Computed properties of RuCo2PdSi8 (Pmmm)

This crystal was built from RuCo2NiSi8 (Pmmm; itself made from NiSi2 by substitution) by replacing Ni by Pd.

How was it computed?
The geometry is from PBEsol (420 eV cutoff) under symmetry constraints. Values from the machine-learned potential MACE-MPA-0 and r2SCAN+rVV10 follow a separate relaxation.

Computing times, on virtual CPUs of a shared Intel Xeon (Granite Rapids) server
Method | k-points | One run
PBEsol | 9×6×4 | 2 min on 1 CPU
r2SCAN+rVV10 | 9×6×4 | 1.9 min on 4 CPUs
MACE-MPA-0 | n/a | under 1 s on 1 CPU
One run is the wall time to compute the 12-atom cell from scratch, at fixed geometry with those k-points, plus any analysis of its bands, orbitals and charges, which differs between methods.

A machine-learned potential finds that this structure, once disturbed, distorts and gains at least 23 meV per atom. The density of states is a broadened average over interpolated bands, and can be 20% or more from the value at the Fermi level itself. The properties listed below are for a state with no moment on Co.

What does the calculation predict?
Property | PBEsol | MACE-MPA-0 | r2SCAN+rVV10
Formation energy (eV/atom) | −0.470 | −0.377 | −0.353
Volume per atom (Å³) | 13.77 | 14.17 | 13.73
Bulk modulus (GPa) | n/a | 163 | n/a
Density of states within 0.4 eV of E_F (states/eV per atom) | 0.31 | n/a | 0.28
Highest phonon at Γ (cm⁻¹) | 395 | 360 | n/a

It has no band gap in PBEsol.

What is known of its stability?
At 0 K, PBEsol finds no imaginary vibration at the zone centre, though MACE-MPA-0 finds it unstable, with imaginary vibration in a supercell of 48 atoms (down to 127i cm⁻¹).

Where are the atoms?
The crystal is orthorhombic (Pmmm). Its primitive cell in POSCAR format:
RuCo2PdSi8
1.0
0 3.7711 0
5.8389 0 0
0 0 -7.5068
Si Co Pd Ru
8 2 1 1
Direct
0.5 0.7239 0
0.5 0.2761 0
0 0.2753 0.7439
0 0.7247 0.7439
0.5 0.7307 0.5
0.5 0.2693 0.5
0 0.2753 0.2561
0 0.7247 0.2561
0.5 0.5 0.7515
0.5 0.5 0.2485
0 0 0
0 0 0.5